CuFeC2O6 (R-3)

This crystal was modelled from MnFeC2O6 (R-3; itself made from FeCO3 by substitution) by replacing Mn by Cu.

The geometry is from PBE (our DFT code, 420 eV cutoff) under symmetry constraints. Single-point runs followed with the hybrid r2SCAN0 (our DFT code) and AM05+U (VASP; U = 3.9 eV on Mn d, U = 4.3 eV on Fe d, U = 4 eV on Cu d).

Computing times, on virtual CPUs of a shared Intel Xeon (Granite Rapids) server
Method | k-points | One run
PBE (our DFT code) | 8×8×8 | 97 s on 4 CPUs
AM05+U (VASP) | 8×8×8 | not given
r2SCAN+rVV10 (our DFT code) | 8×8×8 | 1.9 min on 4 CPUs
r2SCAN0 (our DFT code) | 4×4×4 | 7.6 min on 2 CPUs
One run is the wall time to compute the 10-atom cell from scratch, at fixed geometry with those k-points, plus any analysis of its bands, orbitals and charges, which differs between methods.

A machine-learned potential finds that this structure, once disturbed, distorts and gains at least 11 meV per atom. The formation energy's elemental references include diamond-cubic C. Bulk CuFeC2O6 was computed with parallel spins. At its relaxed geometry under PBE, one antiparallel start ends within 15 meV per magnetic atom, so the true order is left open.

The crystal is trigonal (R-3). Its primitive cell in fractional coordinates:
a, b, c = 5.789, 5.789, 5.789 Å; α, β, γ = 47.99°, 47.99°, 47.99°
C 0.7534 0.7534 0.7534
C 0.2466 0.2466 0.2466
O 0.0342 0.7403 0.4846
O 0.4846 0.0342 0.7403
O 0.2597 0.5154 0.9658
O 0.7403 0.4846 0.0342
O 0.9658 0.2597 0.5154
O 0.5154 0.9658 0.2597
Cu 0 0 0
Fe 0.5 0.5 0.5

Fe has 6 O at 2.09 Å; Cu has 6 O at 2.21 Å; C has 3 O at 1.29 Å.

Property | PBE | r2SCAN0 | AM05+U
Band gap (eV) | 0.05 | 1.54 | 0.29
Formation energy (eV/atom) | −1.144 | n/a | n/a
Spin moment per atom (μB) | 0.50 | 0.50 | 0.50
Volume per atom (Å³) | 9.81 | n/a | n/a

The PBE gap is so narrow that the bands may be crossed or inverted.

At 0 K, PBE finds it unstable against strain.